Relaxed structures: MgRhCu2

In MgRhCu2, a fraction x of the Rh atoms was replaced by Pt. Every composition used one cell of 8 atoms with 2 of these sites, and the atoms and the lattice relaxed.

MgRhCu2 (P4/mmm), relaxed in rMS-RPBEl (VASP):
{"group": "P4/mmm", "cell": {"a": 3.746, "c": 3.814}, "sites": [["Cu", "2e", 0, 0.5, 0.5], ["Mg", "1a", 0, 0, 0], ["Rh", "1c", 0.5, 0.5, 0]]}

MgRhCu2 (P4/mmm), relaxed in r2SCAN+SOC (our DFT code):
{"group": "P4/mmm", "cell": {"a": 3.7, "c": 3.864}, "sites": [["Cu", "2e", 0, 0.5, 0.5], ["Mg", "1a", 0, 0, 0], ["Rh", "1c", 0.5, 0.5, 0]]}

MgRhCu2 (P4/mmm), relaxed in HSE06 (our DFT code):
{"group": "P4/mmm", "cell": {"a": 3.699, "c": 3.945}, "sites": [["Cu", "2e", 0, 0.5, 0.5], ["Mg", "1a", 0, 0, 0], ["Rh", "1c", 0.5, 0.5, 0]]}

MgRhCu2 (P4/mmm), relaxed in LDA (SIESTA):
{"group": "P4/mmm", "cell": {"a": 3.655, "c": 3.794}, "sites": [["Cu", "2e", 0, 0.5, 0.5], ["Mg", "1a", 0, 0, 0], ["Rh", "1c", 0.5, 0.5, 0]]}

Mg2PtRhCu4 (I4/mmm), relaxed in PBEsol (our DFT code):
{"group": "I4/mmm", "cell": {"a": 5.278, "c": 7.607}, "sites": [["Cu", "8f", 0.25, 0.25, 0.25], ["Mg", "4c", 0, 0.5, 0], ["Pt", "2a", 0, 0, 0], ["Rh", "2b", 0, 0, 0.5]]}

Mg2PtRhCu4 (I4/mmm), relaxed in rMS-RPBEl (VASP):
{"group": "I4/mmm", "cell": {"a": 5.324, "c": 7.619}, "sites": [["Cu", "8f", 0.25, 0.25, 0.25], ["Mg", "4c", 0, 0.5, 0], ["Pt", "2a", 0, 0, 0], ["Rh", "2b", 0, 0, 0.5]]}

Mg2PtRhCu4 (I4/mmm), relaxed in r2SCAN+SOC (our DFT code):
{"group": "I4/mmm", "cell": {"a": 5.281, "c": 7.674}, "sites": [["Cu", "8f", 0.25, 0.25, 0.25], ["Mg", "4c", 0, 0.5, 0], ["Pt", "2a", 0, 0, 0], ["Rh", "2b", 0, 0, 0.5]]}

Mg2PtRhCu4 (I4/mmm), relaxed in HSE06 (our DFT code):
{"group": "I4/mmm", "cell": {"a": 5.292, "c": 7.799}, "sites": [["Cu", "8f", 0.25, 0.25, 0.25], ["Mg", "4c", 0, 0.5, 0], ["Pt", "2a", 0, 0, 0], ["Rh", "2b", 0, 0, 0.5]]}

Mg2PtRhCu4 (I4/mmm), relaxed in LDA (SIESTA):
{"group": "I4/mmm", "cell": {"a": 5.216, "c": 7.539}, "sites": [["Cu", "8f", 0.25, 0.25, 0.25], ["Mg", "4c", 0, 0.5, 0], ["Pt", "2a", 0, 0, 0], ["Rh", "2b", 0, 0, 0.5]]}

MgPtCu2 (P4/mmm), relaxed in r2SCAN+SOC (our DFT code):
{"group": "P4/mmm", "cell": {"a": 3.771, "c": 3.803}, "sites": [["Cu", "2e", 0, 0.5, 0.5], ["Mg", "1a", 0, 0, 0], ["Pt", "1c", 0.5, 0.5, 0]]}

MgPtCu2 (P4/mmm), relaxed in HSE06 (our DFT code):
{"group": "P4/mmm", "cell": {"a": 3.787, "c": 3.853}, "sites": [["Cu", "2e", 0, 0.5, 0.5], ["Mg", "1a", 0, 0, 0], ["Pt", "1c", 0.5, 0.5, 0]]}
